Relaxed structures: MgTl2Se4

In MgTl2Se4, every Se atom was replaced by S or Te. Each began in the structure of MgTl2Se4, and the atoms and the lattice relaxed within its symmetry.

MgTl2Se4 (R-3m), relaxed in BEEF-vdW (VASP):
{"group": "R-3m", "cell": {"a": 4.237, "c": 41.937}, "sites": [["Mg", "3a", 0, 0, 0], ["Se", "6c", 0, 0, 0.1256], ["Se", "6c", 0, 0, 0.3022], ["Tl", "6c", 0, 0, 0.2391]]}

MgTl2Se4 (R-3m), relaxed in HSE06+D3(BJ) (our DFT code):
{"group": "R-3m", "cell": {"a": 4.073, "c": 39.245}, "sites": [["Mg", "3a", 0, 0, 0], ["Se", "6c", 0, 0, 0.1303], ["Se", "6c", 0, 0, 0.3003], ["Tl", "6c", 0, 0, 0.2356]]}

MgTl2Se4 (R-3m), relaxed in LDA (SIESTA):
{"group": "R-3m", "cell": {"a": 4.129, "c": 39.406}, "sites": [["Mg", "3a", 0, 0, 0], ["Se", "6c", 0, 0, 0.1314], ["Se", "6c", 0, 0, 0.3008], ["Tl", "6c", 0, 0, 0.235]]}

MgTl2S4 (R-3m), relaxed in rVV10 (our DFT code):
{"group": "R-3m", "cell": {"a": 4.019, "c": 38.384}, "sites": [["Mg", "3a", 0, 0, 0], ["S", "6c", 0, 0, 0.1299], ["S", "6c", 0, 0, 0.3009], ["Tl", "6c", 0, 0, 0.2357]]}

MgTl2S4 (R-3m), relaxed in BEEF-vdW (VASP):
{"group": "R-3m", "cell": {"a": 4.032, "c": 39.883}, "sites": [["Mg", "3a", 0, 0, 0], ["S", "6c", 0, 0, 0.1247], ["S", "6c", 0, 0, 0.3019], ["Tl", "6c", 0, 0, 0.2394]]}

MgTl2S4 (R-3m), relaxed in HSE06+D3(BJ) (our DFT code):
{"group": "R-3m", "cell": {"a": 3.906, "c": 37.515}, "sites": [["Mg", "3a", 0, 0, 0], ["S", "6c", 0, 0, 0.1292], ["S", "6c", 0, 0, 0.3002], ["Tl", "6c", 0, 0, 0.2358]]}

MgTl2Te4 (R-3m), relaxed in rVV10 (our DFT code):
{"group": "R-3m", "cell": {"a": 4.525, "c": 43.39}, "sites": [["Mg", "3a", 0, 0, 0], ["Te", "6c", 0, 0, 0.1318], ["Te", "6c", 0, 0, 0.3006], ["Tl", "6c", 0, 0, 0.2346]]}

MgTl2Te4 (R-3m), relaxed in BEEF-vdW (VASP):
{"group": "R-3m", "cell": {"a": 4.563, "c": 44.427}, "sites": [["Mg", "3a", 0, 0, 0], ["Te", "6c", 0, 0, 0.1285], ["Te", "6c", 0, 0, 0.3014], ["Tl", "6c", 0, 0, 0.2367]]}

MgTl2Te4 (R-3m), relaxed in HSE06+D3(BJ) (our DFT code):
{"group": "R-3m", "cell": {"a": 4.358, "c": 42.182}, "sites": [["Mg", "3a", 0, 0, 0], ["Te", "6c", 0, 0, 0.1312], ["Te", "6c", 0, 0, 0.2998], ["Tl", "6c", 0, 0, 0.2349]]}

MgTl2Te4 (R-3m), relaxed in LDA (SIESTA):
{"group": "R-3m", "cell": {"a": 4.421, "c": 42.395}, "sites": [["Mg", "3a", 0, 0, 0], ["Te", "6c", 0, 0, 0.1322], ["Te", "6c", 0, 0, 0.3002], ["Tl", "6c", 0, 0, 0.2341]]}

MgTl2S4 (R-3m), held on the lattice of MgTl2Se4, relaxed in r2SCAN+D3(BJ) (our DFT code):
{"group": "R-3m", "cell": {"a": 4.127, "c": 40.038}, "sites": [["Mg", "3a", 0, 0, 0], ["S", "6c", 0, 0, 0.12], ["S", "6c", 0, 0, 0.3029], ["Tl", "6c", 0, 0, 0.2413]]}

MgTl2S4 (R-3m), held on the lattice of MgTl2Se4, relaxed in rVV10 (our DFT code):
{"group": "R-3m", "cell": {"a": 4.215, "c": 40.237}, "sites": [["Mg", "3a", 0, 0, 0], ["S", "6c", 0, 0, 0.1218], ["S", "6c", 0, 0, 0.3033], ["Tl", "6c", 0, 0, 0.2402]]}

MgTl2S4 (R-3m), held on the lattice of MgTl2Se4, relaxed in BEEF-vdW (VASP):
{"group": "R-3m", "cell": {"a": 4.237, "c": 41.938}, "sites": [["Mg", "3a", 0, 0, 0], ["S", "6c", 0, 0, 0.116], ["S", "6c", 0, 0, 0.3045], ["Tl", "6c", 0, 0, 0.2443]]}

MgTl2S4 (R-3m), held on the lattice of MgTl2Se4, relaxed in HSE06+D3(BJ) (our DFT code):
{"group": "R-3m", "cell": {"a": 4.073, "c": 39.247}, "sites": [["Mg", "3a", 0, 0, 0], ["S", "6c", 0, 0, 0.1216], ["S", "6c", 0, 0, 0.3023], ["Tl", "6c", 0, 0, 0.24]]}
